Crystal record: Rb2KF3 (C2/c)

Rb2KF3 was modelled from KF (Fm-3m) by replacing 66.7% of the K by Rb in an ordered pattern.

Structure relaxed by PBEsol in a DFT program. Also run on that structure: the hybrid HSEsol. Relaxed separately: the machine-learned potential PET-MAD-S 1.6+D3(BJ).

Computing times, on virtual CPUs of a shared Intel Xeon (Granite Rapids) server
Method | k-points | One run
PBEsol | 5×4×5 | 2.4 min on 1 CPU
r2SCAN | 5×4×5 | 75 s on 1 CPU
HSEsol | 3×2×3 | 5.9 min on 1 CPU
PET-MAD-S 1.6+D3(BJ) | n/a | under 1 s on 1 CPU
One run is the wall time to compute the 12-atom cell from scratch, at fixed geometry with those k-points, plus any analysis of its bands, orbitals and charges, which differs between methods.

The crystal is monoclinic (C2/c). Its primitive cell in fractional coordinates:
a, b, c = 6.757, 6.742, 6.757 Å; α, β, γ = 99.57°, 60.02°, 80.43°
F 0.75 0.75 0.25
F 0.9078 0.2487 0.434
F 0.066 0.7487 0.5922
F 0.25 0.25 0.75
F 0.434 0.7513 0.9078
F 0.5922 0.2513 0.066
Rb 0.0003 0 0.0003
Rb 0.1666 0.5 0.1666
Rb 0.3334 0 0.3334
Rb 0.4997 0.5 0.4997
K 0.6678 0 0.6678
K 0.8322 0.5 0.8322

Rb has 6 F at 2.75 to 2.84 Å; K has 6 F at 2.68 to 2.77 Å.

Band gap (eV): PBEsol gives 5.76, HSEsol gives 7.73
Formation energy (eV/atom): PBEsol gives −2.677, PET-MAD-S 1.6+D3(BJ) gives −2.965
Volume per atom (Å³): PBEsol gives 20.96, PET-MAD-S 1.6+D3(BJ) gives 20.75
Bulk modulus (GPa): PBEsol gives 30, PET-MAD-S 1.6+D3(BJ) gives 34
Harmonic-mean electron mass (m_e): PBEsol gives 0.487
Shear modulus (GPa): PBEsol gives 15, PET-MAD-S 1.6+D3(BJ) gives 16

In PBEsol the gap is nearly direct in this ordered cell; the valence edge is mainly F p.

At 0 K, PBEsol finds no imaginary vibration at the zone centre. Its PBEsol energy of mixing from KF and RbF in the Fm-3m structure is +6 meV/atom.